Relaxed structures: BaSrZr2O6

A uniaxial stress strained BaSrZr2O6 along [100]. Positive strain is tensile. The atoms and the rest of the lattice relaxed, so that the only stress is the imposed one.

BaSrZr2O6 (Pmm2), -1% uniaxial strain along [100], relaxed in PBEsol (VASP):
{"group": "Pmm2", "cell": {"a": 4.114, "b": 8.32, "c": 4.185}, "sites": [["Ba", "1d", 0.5, 0.5, 0.5849], ["O", "1a", 0, 0, 0.0462], ["O", "1b", 0, 0.5, 0.0652], ["O", "2g", 0, 0.245, 0.5688], ["O", "2h", 0.5, 0.2447, 0.0507], ["Sr", "1c", 0.5, 0, 0.6223], ["Zr", "2g", 0, 0.2474, 0.0812]]}

BaSrZr2O6 (Pmm2), -2% uniaxial strain along [100], relaxed in PBEsol (VASP):
{"group": "Pmm2", "cell": {"a": 4.073, "b": 8.334, "c": 4.202}, "sites": [["Ba", "1d", 0.5, 0.5, 0.5891], ["O", "1a", 0, 0, 0.0487], ["O", "1b", 0, 0.5, 0.0674], ["O", "2g", 0, 0.2442, 0.5682], ["O", "2h", 0.5, 0.2454, 0.0415], ["Sr", "1c", 0.5, 0, 0.6268], ["Zr", "2g", 0, 0.2474, 0.0843]]}

BaSrZr2O6 (Pmm2), -3% uniaxial strain along [100], relaxed in PBEsol (VASP):
{"group": "Pmm2", "cell": {"a": 4.031, "b": 8.346, "c": 4.224}, "sites": [["Ba", "1d", 0.5, 0.5, 0.5935], ["O", "1a", 0, 0, 0.0514], ["O", "1b", 0, 0.5, 0.0702], ["O", "2g", 0, 0.2434, 0.5675], ["O", "2h", 0.5, 0.2463, 0.0312], ["Sr", "1c", 0.5, 0, 0.6314], ["Zr", "2g", 0, 0.2474, 0.088]]}

BaSrZr2O6 (Pmm2), -3% uniaxial strain along [100], other dimensions held, relaxed in PBEsol (VASP):
{"group": "Pmm2", "cell": {"a": 4.031, "b": 8.305, "c": 4.172}, "sites": [["Ba", "1d", 0.5, 0.5, 0.5886], ["O", "1a", 0, 0, 0.0558], ["O", "1b", 0, 0.5, 0.0715], ["O", "2g", 0, 0.2431, 0.5699], ["O", "2h", 0.5, 0.2458, 0.0366], ["Sr", "1c", 0.5, 0, 0.6209], ["Zr", "2g", 0, 0.2473, 0.085]]}
